Relaxed structures: AgCu2Sn

Films of AgCu2Sn with (010) faces were cut to different thicknesses. Each has the bulk's composition, and bare surfaces. Indices refer to the conventional cell of the ordered crystal (P21/m). The in-plane lattice was held at the bulk's, and all atoms relaxed.

The (010) surface of AgCu2Sn (P21/m), 4.5 Å film, relaxed in PBE (VASP):
8
Lattice="5.7989 -0.0018 0 -0.1504 5.0033 0 0 0 15.2367" pbc="T T F"
Ag 2.959 0.864 6.406
Sn 1.215 3.306 6.363
Cu 5.745 0.753 6.604
Cu 4.249 3.419 6.655
Cu 1.399 1.583 8.581
Cu -0.097 4.248 8.633
Ag 2.689 4.137 8.83
Sn 4.433 1.696 8.873

The (010) surface of AgCu2Sn (P21/m), 6.7 Å film, relaxed in PBE (VASP):
12
Lattice="5.7989 -0.0018 0 -0.1504 5.0033 0 0 0 17.4733" pbc="T T F"
Sn 1.196 3.258 6.279
Ag 2.906 0.864 6.376
Cu 0.06 0.699 6.643
Cu 4.256 3.509 6.631
Cu 1.372 1.643 8.737
Sn 4.419 1.708 8.737
Ag 2.625 4.144 8.737
Cu -0.08 4.206 8.737
Cu 0.06 0.699 10.83
Cu 4.256 3.509 10.843
Ag 2.906 0.864 11.098
Sn 1.196 3.258 11.194

The (010) surface of AgCu2Sn (P21/m), 8.9 Å film, relaxed in PBE (VASP):
16
Lattice="5.7989 -0.0018 0 -0.1504 5.0033 0 0 0 19.71" pbc="T T F"
Sn 1.214 3.26 6.327
Ag 2.905 0.848 6.362
Cu 0.091 0.672 6.634
Cu 4.271 3.543 6.601
Sn 4.437 1.728 8.632
Cu 1.375 1.602 8.75
Ag 2.68 4.118 8.74
Cu -0.093 4.239 8.799
Cu 5.741 0.762 10.911
Ag 2.968 0.884 10.97
Cu 4.273 3.4 10.96
Sn 1.211 3.274 11.078
Cu 1.378 1.458 13.109
Cu 5.557 4.329 13.076
Ag 2.744 4.154 13.348
Sn 4.435 1.742 13.383
